Relaxed structures: VW8

Films of VW8 with (100) faces were cut to different thicknesses. Each has the bulk's composition, and bare surfaces. The in-plane lattice was held at the bulk's, and all atoms relaxed.

The (100) surface of VW8 (I4/mmm), 4.7 Å film, relaxed in r2SCAN:
9
Lattice="9.4455 0 0 0 3.1516 0 0 0 16.1568" pbc="T T F"
W 3.414 0 6.587
W 6.031 0 6.587
W 0 0 6.912
W 1.844 1.576 8.078
V 4.723 1.576 8.078
W 7.602 1.576 8.078
W 0 0 9.245
W 3.414 0 9.57
W 6.031 0 9.57

The (100) surface of VW8 (I4/mmm), 4.7 Å film, relaxed in PBEsol:
9
Lattice="9.3975 0 0 0 3.1373 0 0 0 16.1568" pbc="T T F"
W 3.387 0 6.593
W 6.01 0 6.593
W 0 0 6.906
W 1.835 1.569 8.078
V 4.699 1.569 8.078
W 7.563 1.569 8.078
W 0 0 9.251
W 3.387 0 9.563
W 6.01 0 9.563

The (100) surface of VW8 (I4/mmm), 4.7 Å film, relaxed in r2SCAN+rVV10:
9
Lattice="9.4222 0 0 0 3.1439 0 0 0 16.1568" pbc="T T F"
W 3.404 0 6.586
W 6.019 0 6.586
W 0 0 6.909
W 1.837 1.572 8.078
V 4.711 1.572 8.078
W 7.585 1.572 8.078
W 0 0 9.247
W 3.404 0 9.571
W 6.019 0 9.571

The (100) surface of VW8 (I4/mmm), 9.4 Å film, relaxed in r2SCAN:
18
Lattice="9.4455 0 0 0 3.1516 0 0 0 20.8555" pbc="T T F"
W 0 0 6.649
W 3.461 0 6.635
W 5.984 0 6.635
W 1.595 1.576 7.997
W 7.85 1.576 7.997
V 4.723 1.576 8.197
W 0 0 9.613
W 3.159 0 9.662
W 6.287 0 9.662
W 1.564 1.576 11.194
W 4.723 1.576 11.242
W 7.882 1.576 11.194
V 0 0 12.659
W 3.128 0 12.858
W 6.318 0 12.858
W 1.261 1.576 14.221
W 4.723 1.576 14.207
W 8.184 1.576 14.221

The (100) surface of VW8 (I4/mmm), 9.4 Å film, relaxed in PBEsol:
18
Lattice="9.3975 0 0 0 3.1373 0 0 0 20.8555" pbc="T T F"
W 0 0 6.654
W 3.427 0 6.663
W 5.97 0 6.663
W 1.593 1.569 8.007
W 7.804 1.569 8.007
V 4.699 1.569 8.213
W 0 0 9.604
W 3.143 0 9.664
W 6.254 0 9.664
W 1.556 1.569 11.192
W 7.842 1.569 11.192
W 4.699 1.569 11.251
V 0 0 12.643
W 3.105 0 12.848
W 6.292 0 12.848
W 1.272 1.569 14.193
W 4.699 1.569 14.201
W 8.126 1.569 14.193

The (100) surface of VW8 (I4/mmm), 9.4 Å film, relaxed in r2SCAN+rVV10:
18
Lattice="9.4222 0 0 0 3.1439 0 0 0 20.8555" pbc="T T F"
W 3.449 0 6.639
W 5.973 0 6.639
W 0 0 6.651
W 1.592 1.572 8.003
W 7.83 1.572 8.003
V 4.711 1.572 8.201
W 0 0 9.613
W 3.151 0 9.662
W 6.271 0 9.662
W 1.56 1.572 11.193
W 4.711 1.572 11.242
W 7.862 1.572 11.193
V 0 0 12.654
W 3.119 0 12.852
W 6.303 0 12.852
W 1.262 1.572 14.216
W 4.711 1.572 14.205
W 8.16 1.572 14.216

The (100) surface of VW8 (I4/mmm), 14.1 Å film, relaxed in r2SCAN:
27
Lattice="9.4455 0 0 0 3.1516 0 0 0 25.5543" pbc="T T F"
W 0 0 6.635
W 3.464 0 6.611
W 5.982 0 6.611
W 1.589 1.576 7.99
W 7.857 1.576 7.99
V 4.723 1.576 8.173
W 0 0 9.634
W 3.146 0 9.637
W 6.3 0 9.637
W 1.551 1.576 11.211
W 4.723 1.576 11.212
W 7.895 1.576 11.211
V 0 0 12.777
W 3.13 0 12.777
W 6.315 0 12.777
W 1.551 1.576 14.344
W 4.723 1.576 14.342
W 7.895 1.576 14.344
W 0 0 15.92
W 3.146 0 15.918
W 6.3 0 15.918
V 4.723 1.576 17.381
W 1.589 1.576 17.564
W 7.857 1.576 17.564
W 0 0 18.92
W 3.464 0 18.943
W 5.982 0 18.943

The (100) surface of VW8 (I4/mmm), 14.1 Å film, relaxed in PBEsol:
27
Lattice="9.3975 0 0 0 3.1373 0 0 0 25.5543" pbc="T T F"
W 0 0 6.654
W 3.428 0 6.652
W 5.969 0 6.652
W 1.586 1.569 8.011
W 7.812 1.569 8.011
V 4.699 1.569 8.198
W 0 0 9.642
W 3.129 0 9.652
W 6.268 0 9.652
W 1.54 1.569 11.222
W 4.699 1.569 11.223
W 7.857 1.569 11.222
V 0 0 12.777
W 3.112 0 12.777
W 6.286 0 12.777
W 1.54 1.569 14.333
W 4.699 1.569 14.331
W 7.857 1.569 14.333
W 0 0 15.912
W 3.129 0 15.902
W 6.268 0 15.902
V 4.699 1.569 17.356
W 1.586 1.569 17.543
W 7.812 1.569 17.543
W 0 0 18.9
W 3.428 0 18.902
W 5.969 0 18.902

The (100) surface of VW8 (I4/mmm), 14.1 Å film, relaxed in r2SCAN+rVV10:
27
Lattice="9.4222 0 0 0 3.1439 0 0 0 25.5543" pbc="T T F"
W 0 0 6.643
W 3.451 0 6.621
W 5.972 0 6.621
W 1.586 1.572 8.001
W 7.836 1.572 8.001
V 4.711 1.572 8.183
W 0 0 9.64
W 3.139 0 9.643
W 6.284 0 9.643
W 1.546 1.572 11.215
W 4.711 1.572 11.216
W 7.876 1.572 11.215
V 0 0 12.777
W 3.122 0 12.777
W 6.3 0 12.777
W 1.546 1.572 14.339
W 4.711 1.572 14.338
W 7.876 1.572 14.339
W 0 0 15.914
W 3.139 0 15.911
W 6.284 0 15.911
V 4.711 1.572 17.371
W 1.586 1.572 17.553
W 7.836 1.572 17.553
W 0 0 18.911
W 3.451 0 18.933
W 5.972 0 18.933

The (100) surface of VW8 (I4/mmm), 18.8 Å film, relaxed in r2SCAN:
36
Lattice="9.4455 0 0 0 3.1516 0 0 0 30.2531" pbc="T T F"
W 0 0 6.622
W 3.463 0 6.604
W 5.982 0 6.604
W 1.586 1.576 7.979
W 7.859 1.576 7.979
V 4.723 1.576 8.167
W 0 0 9.619
W 3.147 0 9.626
W 6.298 0 9.626
W 1.553 1.576 11.196
W 4.723 1.576 11.209
W 7.892 1.576 11.196
V 0 0 12.757
W 3.133 0 12.769
W 6.312 0 12.769
W 1.561 1.576 14.325
W 7.884 1.576 14.325
W 4.723 1.576 14.365
W 0 0 15.888
W 3.161 0 15.928
W 6.284 0 15.928
W 1.589 1.576 17.484
V 4.723 1.576 17.497
W 7.856 1.576 17.484
W 0 0 19.044
W 3.17 0 19.057
W 6.276 0 19.057
W 1.575 1.576 20.627
W 4.723 1.576 20.634
W 7.87 1.576 20.627
V 0 0 22.086
W 3.136 0 22.274
W 6.309 0 22.274
W 1.26 1.576 23.649
W 4.723 1.576 23.631
W 8.186 1.576 23.649

The (100) surface of VW8 (I4/mmm), 18.8 Å film, relaxed in PBEsol:
36
Lattice="9.3975 0 0 0 3.1373 0 0 0 30.2531" pbc="T T F"
W 0 0 6.654
W 3.428 0 6.657
W 5.97 0 6.657
W 1.584 1.569 8.012
W 7.814 1.569 8.012
V 4.699 1.569 8.203
W 0 0 9.636
W 3.131 0 9.652
W 6.266 0 9.652
W 1.542 1.569 11.218
W 4.699 1.569 11.232
W 7.855 1.569 11.218
V 0 0 12.765
W 3.117 0 12.78
W 6.281 0 12.78
W 1.551 1.569 14.328
W 7.846 1.569 14.328
W 4.699 1.569 14.369
W 0 0 15.884
W 3.147 0 15.925
W 6.25 0 15.925
W 1.582 1.569 17.473
V 4.699 1.569 17.488
W 7.815 1.569 17.473
W 0 0 19.021
W 3.157 0 19.036
W 6.241 0 19.036
W 1.567 1.569 20.601
W 4.699 1.569 20.617
W 7.83 1.569 20.601
V 0 0 22.05
W 3.115 0 22.241
W 6.283 0 22.241
W 1.271 1.569 23.597
W 4.699 1.569 23.599
W 8.127 1.569 23.597

The (100) surface of VW8 (I4/mmm), 18.8 Å film, relaxed in r2SCAN+rVV10:
36
Lattice="9.4222 0 0 0 3.1439 0 0 0 30.2531" pbc="T T F"
W 0 0 6.636
W 3.45 0 6.619
W 5.972 0 6.619
W 1.584 1.572 7.996
W 7.838 1.572 7.996
V 4.711 1.572 8.182
W 0 0 9.63
W 3.14 0 9.638
W 6.282 0 9.638
W 1.549 1.572 11.205
W 4.711 1.572 11.218
W 7.873 1.572 11.205
V 0 0 12.762
W 3.126 0 12.775
W 6.296 0 12.775
W 1.557 1.572 14.327
W 7.865 1.572 14.327
W 4.711 1.572 14.366
W 0 0 15.887
W 3.154 0 15.926
W 6.268 0 15.926
W 1.585 1.572 17.478
V 4.711 1.572 17.491
W 7.837 1.572 17.478
W 0 0 19.035
W 3.162 0 19.048
W 6.26 0 19.048
W 1.571 1.572 20.615
W 4.711 1.572 20.623
W 7.851 1.572 20.615
V 0 0 22.071
W 3.127 0 22.257
W 6.295 0 22.257
W 1.261 1.572 23.634
W 4.711 1.572 23.617
W 8.161 1.572 23.634
